Relaxed structures: CaZnGa2

In CaZnGa2, every Ga atom was replaced by Al, Si or Ge. Each began in the structure of CaZnGa2, and the atoms and the lattice relaxed within its symmetry.

CaZnGa2 (R-3m), relaxed in PBEsol (our DFT code):
{"group": "R-3m", "cell": {"a": 4.202, "c": 15.98}, "sites": [["Ca", "3a", 0, 0, 0], ["Ga", "6c", 0, 0, 0.2167], ["Zn", "3b", 0, 0, 0.5]]}

CaZnGa2 (R-3m), relaxed in AM05 (VASP):
{"group": "R-3m", "cell": {"a": 4.212, "c": 15.993}, "sites": [["Ca", "3a", 0, 0, 0], ["Ga", "6c", 0, 0, 0.2163], ["Zn", "3b", 0, 0, 0.5]]}

CaZnGa2 (R-3m), relaxed in r2SCAN+D3(BJ)+SOC (our DFT code):
{"group": "R-3m", "cell": {"a": 4.187, "c": 16.139}, "sites": [["Ca", "3a", 0, 0, 0], ["Ga", "6c", 0, 0, 0.2157], ["Zn", "3b", 0, 0, 0.5]]}

CaZnGa2 (R-3m), relaxed in r2SCAN-L (VASP):
{"group": "R-3m", "cell": {"a": 4.217, "c": 16.252}, "sites": [["Ca", "3a", 0, 0, 0], ["Ga", "6c", 0, 0, 0.2166], ["Zn", "3b", 0, 0, 0.5]]}

CaZnGa2 (R-3m), relaxed in HSE06 (our DFT code):
{"group": "R-3m", "cell": {"a": 4.254, "c": 16.531}, "sites": [["Ca", "3a", 0, 0, 0], ["Ga", "6c", 0, 0, 0.2161], ["Zn", "3b", 0, 0, 0.5]]}

CaZnGa2 (R-3m), relaxed in LDA (SIESTA):
{"group": "R-3m", "cell": {"a": 4.154, "c": 15.495}, "sites": [["Ca", "3a", 0, 0, 0], ["Ga", "6c", 0, 0, 0.2185], ["Zn", "3b", 0, 0, 0.5]]}

CaZnAl2 (R-3m), relaxed in PBEsol (our DFT code):
{"group": "R-3m", "cell": {"a": 4.231, "c": 16.589}, "sites": [["Al", "6c", 0, 0, 0.2119], ["Ca", "3a", 0, 0, 0], ["Zn", "3b", 0, 0, 0.5]]}

CaZnAl2 (R-3m), relaxed in AM05 (VASP):
{"group": "R-3m", "cell": {"a": 4.248, "c": 16.501}, "sites": [["Al", "6c", 0, 0, 0.2112], ["Ca", "3a", 0, 0, 0], ["Zn", "3b", 0, 0, 0.5]]}

CaZnAl2 (R-3m), relaxed in r2SCAN+D3(BJ)+SOC (our DFT code):
{"group": "R-3m", "cell": {"a": 4.226, "c": 16.702}, "sites": [["Al", "6c", 0, 0, 0.2102], ["Ca", "3a", 0, 0, 0], ["Zn", "3b", 0, 0, 0.5]]}

CaZnAl2 (R-3m), relaxed in r2SCAN-L (VASP):
{"group": "R-3m", "cell": {"a": 4.235, "c": 16.79}, "sites": [["Al", "6c", 0, 0, 0.2104], ["Ca", "3a", 0, 0, 0], ["Zn", "3b", 0, 0, 0.5]]}

CaZnAl2 (R-3m), relaxed in HSE06 (our DFT code):
{"group": "R-3m", "cell": {"a": 4.287, "c": 16.882}, "sites": [["Al", "6c", 0, 0, 0.2101], ["Ca", "3a", 0, 0, 0], ["Zn", "3b", 0, 0, 0.5]]}

CaZnAl2 (R-3m), relaxed in LDA (SIESTA):
{"group": "R-3m", "cell": {"a": 4.18, "c": 16.146}, "sites": [["Al", "6c", 0, 0, 0.213], ["Ca", "3a", 0, 0, 0], ["Zn", "3b", 0, 0, 0.5]]}

CaZnSi2 (R-3m), unstable to distortion according to a learned potential, relaxed in PBEsol (our DFT code):
{"group": "R-3m", "cell": {"a": 4.184, "c": 15.189}, "sites": [["Ca", "3a", 0, 0, 0], ["Si", "6c", 0, 0, 0.208], ["Zn", "3b", 0, 0, 0.5]]}

CaZnSi2 (R-3m), unstable to distortion according to a learned potential, relaxed in AM05 (VASP):
{"group": "R-3m", "cell": {"a": 4.185, "c": 15.192}, "sites": [["Ca", "3a", 0, 0, 0], ["Si", "6c", 0, 0, 0.2074], ["Zn", "3b", 0, 0, 0.5]]}

CaZnSi2 (R-3m), unstable to distortion according to a learned potential, relaxed in r2SCAN+D3(BJ)+SOC (our DFT code):
{"group": "R-3m", "cell": {"a": 4.173, "c": 15.286}, "sites": [["Ca", "3a", 0, 0, 0], ["Si", "6c", 0, 0, 0.2073], ["Zn", "3b", 0, 0, 0.5]]}

CaZnSi2 (R-3m), unstable to distortion according to a learned potential, relaxed in r2SCAN-L (VASP):
{"group": "R-3m", "cell": {"a": 4.201, "c": 15.349}, "sites": [["Ca", "3a", 0, 0, 0], ["Si", "6c", 0, 0, 0.208], ["Zn", "3b", 0, 0, 0.5]]}

CaZnSi2 (R-3m), unstable to distortion according to a learned potential, relaxed in HSE06 (our DFT code):
{"group": "R-3m", "cell": {"a": 4.27, "c": 15.347}, "sites": [["Ca", "3a", 0, 0, 0], ["Si", "6c", 0, 0, 0.2045], ["Zn", "3b", 0, 0, 0.5]]}

CaZnSi2 (R-3m), unstable to distortion according to a learned potential, relaxed in LDA (SIESTA):
{"group": "R-3m", "cell": {"a": 4.139, "c": 14.846}, "sites": [["Ca", "3a", 0, 0, 0], ["Si", "6c", 0, 0, 0.2095], ["Zn", "3b", 0, 0, 0.5]]}

CaZnGe2 (R-3m), unstable to distortion according to a learned potential, relaxed in PBEsol (our DFT code):
{"group": "R-3m", "cell": {"a": 4.312, "c": 15.357}, "sites": [["Ca", "3a", 0, 0, 0], ["Ge", "6c", 0, 0, 0.2143], ["Zn", "3b", 0, 0, 0.5]]}

CaZnGe2 (R-3m), unstable to distortion according to a learned potential, relaxed in AM05 (VASP):
{"group": "R-3m", "cell": {"a": 4.322, "c": 15.353}, "sites": [["Ca", "3a", 0, 0, 0], ["Ge", "6c", 0, 0, 0.2135], ["Zn", "3b", 0, 0, 0.5]]}

CaZnGe2 (R-3m), unstable to distortion according to a learned potential, relaxed in r2SCAN+D3(BJ)+SOC (our DFT code):
{"group": "R-3m", "cell": {"a": 4.266, "c": 15.639}, "sites": [["Ca", "3a", 0, 0, 0], ["Ge", "6c", 0, 0, 0.2163], ["Zn", "3b", 0, 0, 0.5]]}

CaZnGe2 (R-3m), unstable to distortion according to a learned potential, relaxed in HSE06 (our DFT code):
{"group": "R-3m", "cell": {"a": 4.423, "c": 15.495}, "sites": [["Ca", "3a", 0, 0, 0], ["Ge", "6c", 0, 0, 0.2096], ["Zn", "3b", 0, 0, 0.5]]}

CaZnGe2 (R-3m), unstable to distortion according to a learned potential, relaxed in LDA (SIESTA):
{"group": "R-3m", "cell": {"a": 4.238, "c": 15.085}, "sites": [["Ca", "3a", 0, 0, 0], ["Ge", "6c", 0, 0, 0.2205], ["Zn", "3b", 0, 0, 0.5]]}

CaZnSi2 (R-3m), held on the lattice of CaZnGa2, relaxed in r2SCAN (our DFT code):
{"group": "R-3m", "cell": {"a": 4.209, "c": 16.349}, "sites": [["Ca", "3a", 0, 0, 0], ["Si", "6c", 0, 0, 0.2064], ["Zn", "3b", 0, 0, 0.5]]}

CaZnSi2 (R-3m), held on the lattice of CaZnGa2, relaxed in PBEsol (our DFT code):
{"group": "R-3m", "cell": {"a": 4.202, "c": 15.979}, "sites": [["Ca", "3a", 0, 0, 0], ["Si", "6c", 0, 0, 0.2069], ["Zn", "3b", 0, 0, 0.5]]}

CaZnSi2 (R-3m), held on the lattice of CaZnGa2, relaxed in AM05 (VASP):
{"group": "R-3m", "cell": {"a": 4.211, "c": 15.997}, "sites": [["Ca", "3a", 0, 0, 0], ["Si", "6c", 0, 0, 0.2061], ["Zn", "3b", 0, 0, 0.5]]}

CaZnSi2 (R-3m), held on the lattice of CaZnGa2, relaxed in r2SCAN+D3(BJ)+SOC (our DFT code):
{"group": "R-3m", "cell": {"a": 4.187, "c": 16.138}, "sites": [["Ca", "3a", 0, 0, 0], ["Si", "6c", 0, 0, 0.2067], ["Zn", "3b", 0, 0, 0.5]]}

CaZnSi2 (R-3m), held on the lattice of CaZnGa2, relaxed in r2SCAN-L (VASP):
{"group": "R-3m", "cell": {"a": 4.217, "c": 16.252}, "sites": [["Ca", "3a", 0, 0, 0], ["Si", "6c", 0, 0, 0.2075], ["Zn", "3b", 0, 0, 0.5]]}

CaZnSi2 (R-3m), held on the lattice of CaZnGa2, relaxed in HSE06 (our DFT code):
{"group": "R-3m", "cell": {"a": 4.254, "c": 16.538}, "sites": [["Ca", "3a", 0, 0, 0], ["Si", "6c", 0, 0, 0.2044], ["Zn", "3b", 0, 0, 0.5]]}

CaZnSi2 (R-3m), held on the lattice of CaZnGa2, relaxed in LDA (SIESTA):
{"group": "R-3m", "cell": {"a": 4.154, "c": 15.494}, "sites": [["Ca", "3a", 0, 0, 0], ["Si", "6c", 0, 0, 0.2086], ["Zn", "3b", 0, 0, 0.5]]}
